Relaxed structures: WSiGe

In WSiGe, one W atom in 8 (next to 6 Ge and 4 Si) was replaced by Zr or Re. All runs used one cell of 24 atoms, in which the atoms and the lattice relaxed.

Zr substituting for W (next to 6 Ge and 4 Si) in WSiGe (Pmmn), 1 in 8, relaxed in PBE:
{"group": "Cmm2", "cell": {"a": 6.599, "b": 16.3, "c": 6.64}, "sites": [["Ge", "4e", 0, 0.1687, 0.995], ["Ge", "4e", 0, 0.3316, 0.9958], ["Ge", "8f", 0.2462, 0.4161, 0.259], ["Si", "4e", 0, 0.169, 0.5055], ["Si", "4e", 0, 0.3305, 0.5047], ["Si", "8f", 0.2443, 0.4178, 0.7388], ["W", "2a", 0, 0, 0.5106], ["W", "2b", 0, 0.5, 0.5069], ["W", "2b", 0, 0.5, 0.9891], ["W", "4c", 0.25, 0.25, 0.2617], ["W", "4c", 0.25, 0.25, 0.7399], ["Zr", "2a", 0, 0, 0.9966]]}

Re substituting for W (next to 6 Ge and 4 Si) in WSiGe (Pmmn), 1 in 8, relaxed in PBE:
{"group": "Cmm2", "cell": {"a": 6.552, "b": 16.116, "c": 6.593}, "sites": [["Ge", "4e", 0, 0.1673, 0.0042], ["Ge", "4e", 0, 0.3328, 0.0048], ["Ge", "8f", 0.2497, 0.4173, 0.7447], ["Re", "2a", 0, 0, 0.0167], ["Si", "4e", 0, 0.1688, 0.4947], ["Si", "4e", 0, 0.331, 0.4948], ["Si", "8f", 0.25, 0.4186, 0.2551], ["W", "2a", 0, 0, 0.4908], ["W", "2b", 0, 0.5, 0.008], ["W", "2b", 0, 0.5, 0.4902], ["W", "4c", 0.25, 0.25, 0.2576], ["W", "4c", 0.25, 0.25, 0.7415]]}
